Crystal record: CoNi2Sb (P4/mmm)

The starting structure is a calculated one from the Alexandria database (agm003176475).

The geometry is from r2SCAN (our DFT code, 500 eV cutoff) under symmetry constraints. Values from PBEsol (our DFT code), the machine-learned potential MACE-MPA-0 and the hybrid HSE06 (our DFT code) follow a separate relaxation.

Computing times, on virtual CPUs of a shared Intel Xeon server
Method | k-points | One run
r2SCAN (our DFT code) | 10×10×10 | 73 s on 1 CPU
r2SCAN (VASP) | 10×10×10 | not given
PBEsol (our DFT code) | 10×10×10 | 50 s on 1 CPU
TASK (VASP) | 10×10×10 | not given
r2SCAN+rVV10 (our DFT code) | 10×10×10 | 41 s on 1 CPU
HSE06 (our DFT code) | 10×10×10 | 61 s on 6 CPUs
MACE-MPA-0 | n/a | under 1 s on 1 CPU
PBEsol+DMFT (w2dynamics) | 10×10×10 | not given
One run is the wall time to compute the 4-atom cell from scratch, at fixed geometry with those k-points, plus any analysis of its bands, orbitals and charges, which differs between methods. DMFT's k-points and times are for primitive cells, which can have fewer atoms, and one run covers its bands and all the iterations of its loop.

The properties listed below are for a state with no moment on Co or Ni. HSE06 tends to make a metal's bands too wide and its moments too large, so a GGA is often nearer to measurement. The density of states is a broadened average over interpolated bands, and can be 20% or more from the value at the Fermi level itself. The k-mesh alone can make changes of about 3% in the density of states, so its trend here is hardly resolved.

The crystal is tetragonal (P4/mmm). Its primitive cell in JSON:
{"lattice_angstrom": [[3.6508, 0.0, 0.0], [0.0, 3.6508, 0.0], [0.0, 0.0, 3.7247]], "species": ["Co", "Ni", "Ni", "Sb"], "fractional": [[0.0, 0.0, 0.0], [0.0, 0.5, 0.5], [0.5, 0.0, 0.5], [0.5, 0.5, 0.0]]}

At 0 K, PBEsol finds no imaginary vibration at the zone centre. In r2SCAN it is unstable against its elements.

Method | Formation energy (eV/atom) | Bulk modulus (GPa) | Density of states within 0.4 eV of E_F (states/eV per atom) | Shear modulus (GPa)
r2SCAN | 0.040 | n/a | 0.84 | n/a
PBEsol | −0.104 | 204 | 0.90 | 95
MACE-MPA-0 | −0.059 | 165 | n/a | 75
HSE06 | 0.106 | 202 | 0.50 | 88